Computed properties of KNa3Mg4Sb4 (I4mm)

KNa3Mg4Sb4 was derived from NaMgSb (P4/nmm) by replacing 25% of the Na by K in an ordered pattern.

How was it computed?
The geometry is from PBEsol (VASP, 450 eV cutoff) under symmetry constraints. Values from the machine-learned potential PET-OMAD-S follow a separate relaxation.

Computing times, on virtual CPUs of a shared Intel Xeon server
Method | k-points | One run
PBEsol (VASP) | 5×5×5 | 2.1 min on 1 CPU
LAK (VASP) | 5×5×5 | 7.7 min on 1 CPU
PET-OMAD-S | n/a | under 1 s on 1 CPU
One run is the wall time to compute the 12-atom cell from scratch, at fixed geometry with those k-points, plus any analysis of its bands, orbitals and charges, which differs between methods.

The thermal expansion is from quasi-harmonic theory to first order, for the perfect crystal. Against 85 measured crystals, PBEsol's mean coefficient was typically 8% off in insulators and 12% in metals, mostly too low, and one time in ten a quarter off or more. The phonons were computed in supercells, with k-meshes of their own. The learned potential's expansion is only a rough guide: typically 10% off PBEsol's, and at times a third or more. The heat capacity is that of harmonic phonons and any free electrons at the static lattice, with the work of expansion. Against 97 measured crystals, PBEsol's heat capacity was typically 1.5% off, and one time in ten 5% or more.

Where are the atoms?
data_KNa3Mg4Sb4
_symmetry_space_group_name_H-M 'I4mm'
_symmetry_Int_Tables_number 107
_cell_length_a 6.586
_cell_length_b 6.586
_cell_length_c 15.607
_cell_angle_alpha 90
_cell_angle_beta 90
_cell_angle_gamma 90
loop_
_atom_site_label
_atom_site_fract_x
_atom_site_fract_y
_atom_site_fract_z
K1 0 0 0.9301
Na1 0 0 0.4267
Na2 0 0.5 0.0725
Mg1 0.2509 0.2509 0.2497
Sb1 0 0 0.1428
Sb2 0 0 0.6363
Sb3 0 0.5 0.3602

What does the calculation predict?
Band gap (eV): PBEsol gives 1.08
Volume per atom (Å³): PBEsol gives 28.21, PET-OMAD-S gives 28.09
Mean linear thermal expansion coefficient at 300 K (10⁻⁶/K): PBEsol gives 23.7, PET-OMAD-S gives 28.3
Heat capacity at constant pressure at 300 K (J/(K·mol of atoms)): PBEsol gives 24.6, PET-OMAD-S gives 24.8

In PBEsol the gap is nearly direct in this ordered cell; the valence edge is mainly Sb p; the conduction edge is mainly Na s and Sb p. LAK in the program VASP disagrees on the band gap, giving 1.51 eV.

What is known of its stability?
At 0 K, PBEsol finds no imaginary vibration at the zone centre. Its PBEsol energy of mixing from NaMgSb and KMgSb in the P4/nmm structure is +9 meV/atom.